Relaxed structures: CuF2

A uniaxial stress strained CuF2 along [100]. Positive strain is tensile. The atoms and the rest of the lattice relaxed, so that the only stress is the imposed one.

CuF2 (Pbca), spin-polarized, relaxed in r2SCAN+D3(BJ) (our DFT code) (doubtful):
{"group": "Pbca", "cell": {"a": 4.664, "b": 5.053, "c": 5.487}, "sites": [["Cu", "4a", 0, 0, 0], ["F", "8c", 0.1746, 0.1865, 0.3793]]}

CuF2 (Pbca), spin-polarized, relaxed in rVV10 (our DFT code):
{"group": "Pbca", "cell": {"a": 4.735, "b": 5.133, "c": 5.64}, "sites": [["Cu", "4a", 0, 0, 0], ["F", "8c", 0.1747, 0.1867, 0.3816]]}

CuF2 (Pbca), spin-polarized, relaxed in r2SCAN+rVV10 (our DFT code):
{"group": "Pbca", "cell": {"a": 4.66, "b": 5.046, "c": 5.455}, "sites": [["Cu", "4a", 0, 0, 0], ["F", "8c", 0.1733, 0.1854, 0.3785]]}

CuF2 (Pbca), spin-polarized, relaxed in LDA+U (SIESTA):
{"group": "Pbca", "cell": {"a": 4.666, "b": 4.96, "c": 5.195}, "sites": [["Cu", "4a", 0, 0, 0], ["F", "8c", 0.1638, 0.1748, 0.3663]]}

CuF2 (Pbca), -1% uniaxial strain along [100], spin-polarized, relaxed in r2SCAN+D3(BJ) (our DFT code):
{"group": "Pbca", "cell": {"a": 4.618, "b": 5.065, "c": 5.523}, "sites": [["Cu", "4a", 0, 0, 0], ["F", "8c", 0.1731, 0.1867, 0.3786]]}

CuF2 (Pbca), -1% uniaxial strain along [100], spin-polarized, relaxed in rVV10 (our DFT code):
{"group": "Pbca", "cell": {"a": 4.688, "b": 5.146, "c": 5.677}, "sites": [["Cu", "4a", 0, 0, 0], ["F", "8c", 0.1733, 0.1869, 0.3808]]}

CuF2 (Pbca), -1% uniaxial strain along [100], spin-polarized, relaxed in r2SCAN+rVV10 (our DFT code):
{"group": "Pbca", "cell": {"a": 4.613, "b": 5.058, "c": 5.491}, "sites": [["Cu", "4a", 0, 0, 0], ["F", "8c", 0.1718, 0.1856, 0.3778]]}

CuF2 (Pbca), -1% uniaxial strain along [100], spin-polarized, relaxed in LDA+U (SIESTA):
{"group": "Pbca", "cell": {"a": 4.619, "b": 4.973, "c": 5.224}, "sites": [["Cu", "4a", 0, 0, 0], ["F", "8c", 0.1621, 0.1749, 0.366]]}

CuF2 (Pbca), -0.5% uniaxial strain along [100], spin-polarized, relaxed in r2SCAN+D3(BJ) (our DFT code):
{"group": "Pbca", "cell": {"a": 4.641, "b": 5.059, "c": 5.504}, "sites": [["Cu", "4a", 0, 0, 0], ["F", "8c", 0.1738, 0.1866, 0.379]]}

CuF2 (Pbca), -0.5% uniaxial strain along [100], spin-polarized, relaxed in rVV10 (our DFT code):
{"group": "Pbca", "cell": {"a": 4.712, "b": 5.14, "c": 5.658}, "sites": [["Cu", "4a", 0, 0, 0], ["F", "8c", 0.174, 0.1868, 0.3812]]}

CuF2 (Pbca), -0.5% uniaxial strain along [100], spin-polarized, relaxed in r2SCAN+rVV10 (our DFT code):
{"group": "Pbca", "cell": {"a": 4.637, "b": 5.052, "c": 5.473}, "sites": [["Cu", "4a", 0, 0, 0], ["F", "8c", 0.1726, 0.1855, 0.3782]]}

CuF2 (Pbca), -0.5% uniaxial strain along [100], spin-polarized, relaxed in LDA+U (SIESTA):
{"group": "Pbca", "cell": {"a": 4.643, "b": 4.966, "c": 5.21}, "sites": [["Cu", "4a", 0, 0, 0], ["F", "8c", 0.163, 0.1749, 0.3661]]}

CuF2 (Pbca), +0.5% uniaxial strain along [100], spin-polarized, relaxed in r2SCAN+D3(BJ) (our DFT code):
{"group": "Pbca", "cell": {"a": 4.688, "b": 5.048, "c": 5.47}, "sites": [["Cu", "4a", 0, 0, 0], ["F", "8c", 0.1753, 0.1865, 0.3797]]}

CuF2 (Pbca), +0.5% uniaxial strain along [100], spin-polarized, relaxed in rVV10 (our DFT code):
{"group": "Pbca", "cell": {"a": 4.759, "b": 5.127, "c": 5.623}, "sites": [["Cu", "4a", 0, 0, 0], ["F", "8c", 0.1754, 0.1865, 0.382]]}

CuF2 (Pbca), +0.5% uniaxial strain along [100], spin-polarized, relaxed in r2SCAN+rVV10 (our DFT code):
{"group": "Pbca", "cell": {"a": 4.683, "b": 5.041, "c": 5.439}, "sites": [["Cu", "4a", 0, 0, 0], ["F", "8c", 0.174, 0.1853, 0.3789]]}

CuF2 (Pbca), +0.5% uniaxial strain along [100], spin-polarized, relaxed in LDA+U (SIESTA):
{"group": "Pbca", "cell": {"a": 4.689, "b": 4.953, "c": 5.181}, "sites": [["Cu", "4a", 0, 0, 0], ["F", "8c", 0.1646, 0.1746, 0.3665]]}

CuF2 (Pbca), +1% uniaxial strain along [100], spin-polarized, relaxed in r2SCAN+D3(BJ) (our DFT code) (doubtful):
{"group": "Pbca", "cell": {"a": 4.711, "b": 5.042, "c": 5.454}, "sites": [["Cu", "4a", 0, 0, 0], ["F", "8c", 0.176, 0.1864, 0.3801]]}

CuF2 (Pbca), +1% uniaxial strain along [100], spin-polarized, relaxed in rVV10 (our DFT code):
{"group": "Pbca", "cell": {"a": 4.783, "b": 5.121, "c": 5.605}, "sites": [["Cu", "4a", 0, 0, 0], ["F", "8c", 0.176, 0.1864, 0.3825]]}

CuF2 (Pbca), +1% uniaxial strain along [100], spin-polarized, relaxed in r2SCAN+rVV10 (our DFT code):
{"group": "Pbca", "cell": {"a": 4.707, "b": 5.035, "c": 5.423}, "sites": [["Cu", "4a", 0, 0, 0], ["F", "8c", 0.1747, 0.1852, 0.3793]]}

CuF2 (Pbca), +1% uniaxial strain along [100], spin-polarized, relaxed in LDA+U (SIESTA):
{"group": "Pbca", "cell": {"a": 4.713, "b": 4.946, "c": 5.167}, "sites": [["Cu", "4a", 0, 0, 0], ["F", "8c", 0.1652, 0.1743, 0.3669]]}

CuF2 (Pbca), +1% uniaxial strain along [100], other dimensions held, spin-polarized, relaxed in r2SCAN+D3(BJ) (our DFT code):
{"group": "Pbca", "cell": {"a": 4.711, "b": 5.054, "c": 5.487}, "sites": [["Cu", "4a", 0, 0, 0], ["F", "8c", 0.177, 0.1875, 0.3808]]}

CuF2 (Pbca), +1% uniaxial strain along [100], other dimensions held, spin-polarized, relaxed in rVV10 (our DFT code):
{"group": "Pbca", "cell": {"a": 4.783, "b": 5.133, "c": 5.64}, "sites": [["Cu", "4a", 0, 0, 0], ["F", "8c", 0.177, 0.1875, 0.3833]]}

CuF2 (Pbca), +1% uniaxial strain along [100], other dimensions held, spin-polarized, relaxed in r2SCAN+rVV10 (our DFT code):
{"group": "Pbca", "cell": {"a": 4.707, "b": 5.046, "c": 5.456}, "sites": [["Cu", "4a", 0, 0, 0], ["F", "8c", 0.1757, 0.1863, 0.38]]}

CuF2 (Pbca), +1% uniaxial strain along [100], other dimensions held, spin-polarized, relaxed in LDA+U (SIESTA):
{"group": "Pbca", "cell": {"a": 4.713, "b": 4.96, "c": 5.195}, "sites": [["Cu", "4a", 0, 0, 0], ["F", "8c", 0.1658, 0.1752, 0.3673]]}
